Relaxed structures: Pd2Zn3

In Pd2Zn3, one Zn atom in 21 (next to 6 Pd and 8 Zn) was replaced by Ga, In or Hg. All runs used one cell of 35 atoms, in which the atoms and the lattice relaxed.

Pd2Zn3 (R-3m), relaxed in PBEsol:
{"group": "R-3m", "cell": {"a": 4.181, "c": 13.689}, "sites": [["Pd", "6c", 0, 0, 0.3975], ["Zn", "3a", 0, 0, 0], ["Zn", "6c", 0, 0, 0.2006]]}

Pd2Zn3 (R-3m), relaxed in r2SCAN+SOC:
{"group": "R-3m", "cell": {"a": 4.198, "c": 13.796}, "sites": [["Pd", "6c", 0, 0, 0.3977], ["Zn", "3a", 0, 0, 0], ["Zn", "6c", 0, 0, 0.2012]]}

Pd2Zn3 (R-3m), relaxed in HSE06:
{"group": "R-3m", "cell": {"a": 4.226, "c": 13.978}, "sites": [["Pd", "6c", 0, 0, 0.398], ["Zn", "3a", 0, 0, 0], ["Zn", "6c", 0, 0, 0.2038]]}

Ga substituting for Zn (next to 6 Pd and 8 Zn) in Pd2Zn3 (R-3m), 1 in 21, relaxed in r2SCAN:
{"group": "R-3", "cell": {"a": 11.122, "c": 13.785}, "sites": [["Ga", "3a", 0, 0, 0], ["Pd", "6c", 0, 0, 0.3979], ["Pd", "18f", 0.0442, 0.8101, 0.0634], ["Pd", "18f", 0.0494, 0.8096, 0.2684], ["Zn", "6c", 0, 0, 0.2044], ["Zn", "18f", 0.044, 0.808, 0.4642], ["Zn", "18f", 0.0457, 0.8067, 0.865], ["Zn", "18f", 0.0494, 0.811, 0.6653]]}

Ga substituting for Zn (next to 6 Pd and 8 Zn) in Pd2Zn3 (R-3m), 1 in 21, relaxed in PBEsol:
{"group": "R-3", "cell": {"a": 11.077, "c": 13.682}, "sites": [["Ga", "3a", 0, 0, 0], ["Pd", "6c", 0, 0, 0.3977], ["Pd", "18f", 0.0441, 0.81, 0.0632], ["Pd", "18f", 0.0495, 0.8097, 0.2687], ["Zn", "6c", 0, 0, 0.2038], ["Zn", "18f", 0.0439, 0.8079, 0.4647], ["Zn", "18f", 0.0457, 0.8067, 0.8645], ["Zn", "18f", 0.0495, 0.8111, 0.6653]]}

Ga substituting for Zn (next to 6 Pd and 8 Zn) in Pd2Zn3 (R-3m), 1 in 21, relaxed in r2SCAN+SOC:
{"group": "R-3", "cell": {"a": 11.122, "c": 13.78}, "sites": [["Ga", "3a", 0, 0, 0], ["Pd", "6c", 0, 0, 0.3978], ["Pd", "18f", 0.0442, 0.8101, 0.0634], ["Pd", "18f", 0.0493, 0.8096, 0.2685], ["Zn", "6c", 0, 0, 0.2043], ["Zn", "18f", 0.0441, 0.808, 0.4641], ["Zn", "18f", 0.0457, 0.8067, 0.865], ["Zn", "18f", 0.0494, 0.811, 0.6653]]}

Ga substituting for Zn (next to 6 Pd and 8 Zn) in Pd2Zn3 (R-3m), 1 in 21, relaxed in HSE06:
{"group": "R-3", "cell": {"a": 11.197, "c": 13.936}, "sites": [["Ga", "3a", 0, 0, 0], ["Pd", "6c", 0, 0, 0.398], ["Pd", "18f", 0.0439, 0.8107, 0.0635], ["Pd", "18f", 0.0496, 0.8098, 0.268], ["Zn", "6c", 0, 0, 0.2062], ["Zn", "18f", 0.0432, 0.8074, 0.4616], ["Zn", "18f", 0.0456, 0.8064, 0.8674], ["Zn", "18f", 0.0495, 0.811, 0.6655]]}

In substituting for Zn (next to 6 Pd and 8 Zn) in Pd2Zn3 (R-3m), 1 in 21, relaxed in r2SCAN:
{"group": "R-3", "cell": {"a": 11.179, "c": 13.835}, "sites": [["In", "3a", 0, 0, 0], ["Pd", "6c", 0, 0, 0.3993], ["Pd", "18f", 0.0451, 0.2361, 0.2702], ["Pd", "18f", 0.05, 0.2471, 0.0665], ["Zn", "6c", 0, 0, 0.209], ["Zn", "18f", 0.0452, 0.2363, 0.6661], ["Zn", "18f", 0.0478, 0.2383, 0.8671], ["Zn", "18f", 0.056, 0.24, 0.4664]]}

In substituting for Zn (next to 6 Pd and 8 Zn) in Pd2Zn3 (R-3m), 1 in 21, relaxed in PBEsol:
{"group": "R-3", "cell": {"a": 11.134, "c": 13.727}, "sites": [["In", "3a", 0, 0, 0], ["Pd", "6c", 0, 0, 0.3992], ["Pd", "18f", 0.0446, 0.2359, 0.2705], ["Pd", "18f", 0.0504, 0.2474, 0.0663], ["Zn", "6c", 0, 0, 0.2085], ["Zn", "18f", 0.0448, 0.2362, 0.6663], ["Zn", "18f", 0.0481, 0.2381, 0.8667], ["Zn", "18f", 0.0566, 0.2404, 0.4671]]}

In substituting for Zn (next to 6 Pd and 8 Zn) in Pd2Zn3 (R-3m), 1 in 21, relaxed in r2SCAN+SOC:
{"group": "R-3", "cell": {"a": 11.18, "c": 13.829}, "sites": [["In", "3a", 0, 0, 0], ["Pd", "6c", 0, 0, 0.3993], ["Pd", "18f", 0.0451, 0.809, 0.2702], ["Pd", "18f", 0.0499, 0.8028, 0.0664], ["Zn", "6c", 0, 0, 0.209], ["Zn", "18f", 0.0452, 0.8089, 0.6662], ["Zn", "18f", 0.0478, 0.8095, 0.8671], ["Zn", "18f", 0.0559, 0.8159, 0.4664]]}

In substituting for Zn (next to 6 Pd and 8 Zn) in Pd2Zn3 (R-3m), 1 in 21, relaxed in HSE06:
{"group": "R-3", "cell": {"a": 11.256, "c": 13.981}, "sites": [["In", "3a", 0, 0, 0], ["Pd", "6c", 0, 0, 0.3994], ["Pd", "18f", 0.046, 0.2367, 0.2698], ["Pd", "18f", 0.0489, 0.2455, 0.0664], ["Zn", "6c", 0, 0, 0.2105], ["Zn", "18f", 0.0461, 0.2366, 0.666], ["Zn", "18f", 0.0474, 0.2388, 0.8694], ["Zn", "18f", 0.0543, 0.2393, 0.4636]]}

Hg substituting for Zn (next to 6 Pd and 8 Zn) in Pd2Zn3 (R-3m), 1 in 21, relaxed in r2SCAN:
{"group": "R-3", "cell": {"a": 11.177, "c": 13.868}, "sites": [["Hg", "3a", 0, 0, 0], ["Pd", "6c", 0, 0, 0.3991], ["Pd", "18f", 0.0434, 0.2336, 0.2708], ["Pd", "18f", 0.0528, 0.252, 0.0686], ["Zn", "6c", 0, 0, 0.206], ["Zn", "18f", 0.0437, 0.2367, 0.6666], ["Zn", "18f", 0.049, 0.2384, 0.8692], ["Zn", "18f", 0.0597, 0.2413, 0.4668]]}

Hg substituting for Zn (next to 6 Pd and 8 Zn) in Pd2Zn3 (R-3m), 1 in 21, relaxed in PBEsol:
{"group": "R-3", "cell": {"a": 11.133, "c": 13.749}, "sites": [["Hg", "3a", 0, 0, 0], ["Pd", "6c", 0, 0, 0.3989], ["Pd", "18f", 0.0431, 0.8096, 0.271], ["Pd", "18f", 0.053, 0.8012, 0.0684], ["Zn", "6c", 0, 0, 0.2053], ["Zn", "18f", 0.0434, 0.8068, 0.6668], ["Zn", "18f", 0.0492, 0.811, 0.869], ["Zn", "18f", 0.06, 0.8184, 0.4675]]}

Hg substituting for Zn (next to 6 Pd and 8 Zn) in Pd2Zn3 (R-3m), 1 in 21, relaxed in r2SCAN+SOC:
{"group": "R-3", "cell": {"a": 11.176, "c": 13.858}, "sites": [["Hg", "3a", 0, 0, 0], ["Pd", "6c", 0, 0, 0.399], ["Pd", "18f", 0.0435, 0.2337, 0.2707], ["Pd", "18f", 0.0527, 0.2517, 0.0684], ["Zn", "6c", 0, 0, 0.2057], ["Zn", "18f", 0.0437, 0.2367, 0.6666], ["Zn", "18f", 0.049, 0.2384, 0.8692], ["Zn", "18f", 0.0593, 0.2412, 0.4669]]}

Hg substituting for Zn (next to 6 Pd and 8 Zn) in Pd2Zn3 (R-3m), 1 in 21, relaxed in HSE06:
{"group": "R-3", "cell": {"a": 11.249, "c": 14.033}, "sites": [["Hg", "3a", 0, 0, 0], ["Pd", "6c", 0, 0, 0.3992], ["Pd", "18f", 0.0436, 0.2339, 0.2707], ["Pd", "18f", 0.0527, 0.2513, 0.0688], ["Zn", "6c", 0, 0, 0.2076], ["Zn", "18f", 0.044, 0.2368, 0.6668], ["Zn", "18f", 0.0492, 0.2386, 0.8721], ["Zn", "18f", 0.0591, 0.2413, 0.4645]]}
